Relaxed structures: Zr2Mo3WO16

Biaxial strain was applied to Zr2Mo3WO16 in the (001) plane. Positive strain is tensile. Indices refer to the conventional cell of the ordered crystal (P1). The atoms and the rest of the lattice relaxed, so that the only stress is the imposed one.

Zr2Mo3WO16 (P1), -1% biaxial strain in the (001) plane, relaxed in r2SCAN (VASP):
22
Lattice="2.6156 -6.4077 -0.0136 6.9267 0.0521 -0.0147 -3.2553 2.1755 6.384" pbc="T T T"
O 4.564 0.065 0.383
O 7.066 -1.094 0.51
O 5.672 -3.471 1.028
O 1.425 -3.687 1.334
Mo 2.859 0.17 1.537
Zr 1.894 -5.73 1.589
Mo 6.964 -2.568 1.633
O 3.959 -5.365 1.826
O 2.519 -1.369 2.137
O 4.188 0.823 2.652
O 6.226 -1.036 2.782
O 0.037 -3.142 3.57
O 2.109 -4.991 3.68
O 3.813 -2.808 4.24
O 2.354 1.152 4.526
Mo -0.712 -1.611 4.717
W 3.438 -4.371 4.846
Zr 4.392 1.561 4.768
O 4.837 -0.482 5.014
O 0.573 -0.68 5.307
O -0.762 -3.077 5.859
O 1.742 -4.269 5.977

Zr2Mo3WO16 (P1), -1% biaxial strain in the (001) plane, relaxed in PBEsol (VASP):
22
Lattice="2.6587 -6.3666 0.0167 6.914 0 0.0154 -3.2379 2.1605 6.3442" pbc="T T T"
O 4.56 0.009 0.403
O 7.056 -1.129 0.54
O 5.728 -3.535 1.051
O 1.482 -3.657 1.342
Mo 2.85 0.163 1.544
Zr 1.939 -5.693 1.607
Mo 6.999 -2.601 1.667
O 3.994 -5.324 1.859
O 2.477 -1.368 2.159
O 4.198 0.774 2.66
O 6.218 -1.084 2.804
O 0.077 -3.111 3.564
O 2.145 -4.952 3.686
O 3.933 -2.861 4.259
O 2.383 1.063 4.522
Mo -0.719 -1.597 4.697
Zr 4.402 1.51 4.768
W 3.505 -4.42 4.867
O 4.807 -0.535 5.015
O 0.534 -0.606 5.286
O -0.69 -3.054 5.853
O 1.804 -4.26 5.986

Zr2Mo3WO16 (P1), -0.5% biaxial strain in the (001) plane, relaxed in r2SCAN (VASP):
22
Lattice="2.6288 -6.44 -0.0218 6.9617 0.0524 -0.0224 -3.2787 2.1917 6.3662" pbc="T T T"
O 4.583 0.066 0.379
O 7.104 -1.101 0.495
O 5.703 -3.48 1.014
O 1.421 -3.708 1.327
Mo 2.87 0.173 1.53
Zr 1.901 -5.759 1.576
Mo 6.999 -2.581 1.615
O 3.977 -5.402 1.807
O 2.535 -1.368 2.127
O 4.204 0.831 2.643
O 6.256 -1.042 2.761
O 0.033 -3.153 3.557
O 2.119 -5.017 3.656
O 3.818 -2.821 4.215
O 2.359 1.176 4.509
Mo -0.72 -1.614 4.702
Zr 4.407 1.571 4.747
W 3.449 -4.386 4.818
O 4.87 -0.477 4.988
O 0.571 -0.691 5.289
O -0.778 -3.088 5.84
O 1.746 -4.285 5.946

Zr2Mo3WO16 (P1), -0.5% biaxial strain in the (001) plane, relaxed in PBEsol (VASP):
22
Lattice="2.6721 -6.3987 0.0088 6.9489 0 0.0079 -3.2615 2.1766 6.3263" pbc="T T T"
O 4.579 0.011 0.4
O 7.093 -1.136 0.525
O 5.756 -3.544 1.039
O 1.475 -3.679 1.336
Mo 2.862 0.165 1.538
Zr 1.947 -5.721 1.594
Mo 7.032 -2.614 1.65
O 4.013 -5.363 1.841
O 2.495 -1.369 2.147
O 4.214 0.782 2.65
O 6.249 -1.09 2.783
O 0.073 -3.122 3.552
O 2.155 -4.978 3.662
O 3.935 -2.871 4.235
O 2.387 1.089 4.506
Mo -0.724 -1.6 4.682
Zr 4.418 1.52 4.747
W 3.516 -4.433 4.839
O 4.841 -0.529 4.99
O 0.536 -0.617 5.268
O -0.705 -3.064 5.834
O 1.809 -4.277 5.955

Zr2Mo3WO16 (P1), +0.5% biaxial strain in the (001) plane, relaxed in r2SCAN (VASP):
22
Lattice="2.6552 -6.5048 -0.0398 7.0317 0.0529 -0.0395 -3.3269 2.2249 6.3326" pbc="T T T"
O 4.622 0.069 0.372
O 7.183 -1.115 0.463
O 5.765 -3.496 0.982
O 1.41 -3.751 1.312
Zr 1.916 -5.816 1.549
Mo 2.893 0.18 1.517
Mo 7.069 -2.607 1.578
O 4.013 -5.477 1.769
O 2.569 -1.365 2.106
O 4.234 0.85 2.624
O 6.316 -1.053 2.718
O 0.024 -3.174 3.533
O 2.14 -5.07 3.607
O 3.827 -2.849 4.163
O 2.369 1.223 4.478
Mo -0.738 -1.621 4.672
Zr 4.438 1.594 4.706
W 3.473 -4.418 4.762
O 4.932 -0.465 4.936
O 0.563 -0.713 5.254
O -0.811 -3.107 5.803
O 1.755 -4.315 5.883

Zr2Mo3WO16 (P1), +0.5% biaxial strain in the (001) plane, relaxed in PBEsol (VASP):
22
Lattice="2.6989 -6.463 -0.0085 7.0187 0 -0.0087 -3.3098 2.2096 6.293" pbc="T T T"
O 4.616 0.015 0.392
O 7.169 -1.151 0.494
O 5.812 -3.56 1.012
O 1.461 -3.724 1.322
Mo 2.884 0.168 1.524
Zr 1.961 -5.779 1.568
Mo 7.1 -2.641 1.613
O 4.049 -5.441 1.803
O 2.531 -1.371 2.125
O 4.243 0.798 2.632
O 6.311 -1.102 2.741
O 0.065 -3.144 3.53
O 2.175 -5.031 3.615
O 3.936 -2.89 4.185
O 2.394 1.143 4.473
Mo -0.735 -1.606 4.654
Zr 4.447 1.541 4.706
W 3.538 -4.459 4.782
O 4.91 -0.517 4.939
O 0.538 -0.642 5.234
O -0.738 -3.084 5.796
O 1.817 -4.308 5.894

Zr2Mo3WO16 (P1), +1% biaxial strain in the (001) plane, relaxed in r2SCAN (VASP):
22
Lattice="2.6685 -6.5371 -0.0496 7.0667 0.0532 -0.0489 -3.3516 2.2418 6.317" pbc="T T T"
O 7.223 -1.122 0.447
O 4.642 0.07 0.368
O 5.795 -3.504 0.965
O 1.404 -3.773 1.304
Zr 1.923 -5.844 1.535
Mo 2.904 0.183 1.509
Mo 7.103 -2.62 1.559
O 4.032 -5.515 1.749
O 2.586 -1.364 2.097
O 4.248 0.86 2.614
O 6.345 -1.059 2.695
O 0.019 -3.185 3.522
O 2.151 -5.096 3.582
O 3.832 -2.862 4.137
O 2.373 1.248 4.462
W 3.485 -4.434 4.734
Mo -0.747 -1.624 4.657
Zr 4.452 1.605 4.686
O 4.963 -0.459 4.91
O 0.559 -0.724 5.238
O -0.829 -3.115 5.785
O 1.759 -4.33 5.852

Zr2Mo3WO16 (P1), +1% biaxial strain in the (001) plane, relaxed in PBEsol (VASP):
22
Lattice="2.7123 -6.4951 -0.018 7.0536 0.0001 -0.0178 -3.3346 2.2265 6.2785" pbc="T T T"
O 4.635 0.016 0.389
O 7.209 -1.159 0.478
O 5.839 -3.566 0.997
O 1.453 -3.747 1.314
Mo 2.896 0.169 1.517
Zr 1.968 -5.807 1.555
Mo 7.132 -2.654 1.594
O 4.068 -5.481 1.784
O 2.55 -1.373 2.114
O 4.257 0.807 2.623
O 6.342 -1.108 2.719
O 0.06 -3.154 3.519
O 2.186 -5.058 3.592
O 3.937 -2.9 4.161
O 2.398 1.17 4.458
Mo -0.742 -1.608 4.641
Zr 4.462 1.552 4.686
W 3.549 -4.471 4.755
O 4.944 -0.511 4.914
O 0.538 -0.654 5.219
O -0.756 -3.093 5.779
O 1.821 -4.324 5.863

Zr2Mo3WO16 (P1), +1% biaxial strain in the (001) plane, other dimensions held, relaxed in r2SCAN (VASP):
22
Lattice="2.6685 -6.5372 -0.031 7.0667 0.0531 -0.031 -3.3354 2.2303 6.349" pbc="T T T"
O 4.641 0.083 0.377
O 7.216 -1.129 0.471
O 5.792 -3.504 1.013
O 1.4 -3.78 1.33
Mo 2.913 0.179 1.522
Zr 1.925 -5.85 1.563
Mo 7.103 -2.619 1.598
O 4.035 -5.527 1.778
O 2.597 -1.372 2.099
O 4.253 0.845 2.642
O 6.364 -1.06 2.737
O 2.163 -5.096 3.623
O 0.02 -3.196 3.551
O 3.836 -2.864 4.194
O 2.384 1.249 4.501
Mo -0.729 -1.638 4.689
Zr 4.465 1.598 4.727
W 3.491 -4.438 4.787
O 4.985 -0.464 4.955
O 0.58 -0.739 5.265
O -0.809 -3.122 5.829
O 1.773 -4.348 5.907

Zr2Mo3WO16 (P1), +1% biaxial strain in the (001) plane, other dimensions held, relaxed in PBEsol (VASP):
22
Lattice="2.7124 -6.4952 0.0004 7.0536 0 -0.0004 -3.3185 2.2149 6.3096" pbc="T T T"
O 4.636 0.027 0.397
O 7.204 -1.165 0.502
O 5.837 -3.565 1.043
O 1.45 -3.753 1.339
Mo 2.906 0.166 1.53
Zr 1.971 -5.812 1.582
Mo 7.133 -2.652 1.632
O 4.072 -5.493 1.812
O 2.563 -1.38 2.118
O 4.263 0.795 2.649
O 6.358 -1.109 2.76
O 0.062 -3.164 3.547
O 2.198 -5.06 3.633
O 3.944 -2.907 4.217
O 2.41 1.168 4.497
Mo -0.728 -1.622 4.671
Zr 4.475 1.545 4.727
W 3.556 -4.479 4.808
O 4.962 -0.516 4.957
O 0.554 -0.667 5.243
O -0.737 -3.099 5.822
O 1.835 -4.341 5.918
